Computed properties of La2Ni3MnGe4 (P-4m2)

The starting structure is a calculated one from the Alexandria database (agm004510472).

How was it computed?
We optimised the atoms and lattice with plane-wave r2SCAN in our DFT code, keeping the symmetry. For comparison we relaxed it with the hybrid HSE06 (our DFT code) and PBEsol (our DFT code).

Computing times, on virtual CPUs of a shared AMD EPYC server
Method | k-points | One run
r2SCAN (our DFT code) | 7×7×3 | 1.9 min on 1 CPU
PBEsol (our DFT code) | 7×7×3 | 70 s on 1 CPU
MS-B86bl (VASP) | 7×7×3 | not given
r2SCAN (our DFT code, second run) | 7×7×3 | 89 s on 1 CPU
HSE06 (our DFT code) | 7×7×3 | 1.8 min on 8 CPUs
PBEsol+DMFT (w2dynamics) | 8×8×4 | not given
One run is the wall time to compute the 10-atom cell from scratch, at fixed geometry with those k-points, plus any analysis of its bands, orbitals and charges, which differs between methods. DMFT's k-points and times are for primitive cells, which can have fewer atoms, and one run covers its bands and all the iterations of its loop.

r2SCAN tends to overstate a metal's moments. The formation energy's elemental references include antiferromagnetic fcc Mn. HSE06 tends to make a metal's bands too wide and its moments too large, so a GGA is often nearer to measurement. The density of states is a broadened average over interpolated bands, and can be 20% or more from the value at the Fermi level itself. Bulk La2Ni3MnGe4 was computed with parallel spins. At its relaxed geometry under PBEsol, the lower of two antiparallel starts ends within 15 meV per magnetic atom, so the true order is left open. That test may not hold for r2SCAN, which finds much larger moments.

What does the calculation predict?
Property | r2SCAN | HSE06 | PBEsol
Formation energy (eV/atom) | −0.689 | −0.711 | −0.669
Spin moment per atom (μB) | 0.36 | 0.43 | 0.24
Volume per atom (Å³) | 17.69 | 17.82 | 16.94
Bulk modulus (GPa) | 108 | n/a | 115
Density of states at E_F (states/eV per atom) | 0.55 | 0.39 | 0.57

It has no band gap in r2SCAN. It has none in HSE06 either. Dynamical mean-field theory (PBEsol+DMFT in w2dynamics; U = 6 eV and J = 0.76 eV on Mn d; U = 8.5 eV and J = 0.93 eV on Ni d; no 4f states) describes the paramagnet at 600 K. Such results depend on U and J. The paramagnet is a bad metal, in which d electrons of Mn scatter too strongly to form quasiparticles, so it has no mass enhancement. It has unscreened d moments of up to 3.2 μB.

What is known of its stability?
At 0 K, PBEsol finds no imaginary vibration at the zone centre.

Where are the atoms?
{"space_group": "P-4m2 (No. 115)", "abc_angstrom": [4.192, 4.192, 10.071], "angles": [90, 90, 90], "sites": [["Mn", "1a", 0, 0, 0], ["Ni", "1b", 0.5, 0.5, 0], ["Ni", "2g", 0.5, 0, 0.3826], ["Ge", "1c", 0.5, 0.5, 0.5], ["Ge", "1d", 0, 0, 0.5], ["Ge", "2g", 0.5, 0, 0.1384], ["La", "2g", 0, 0.5, 0.2581]]}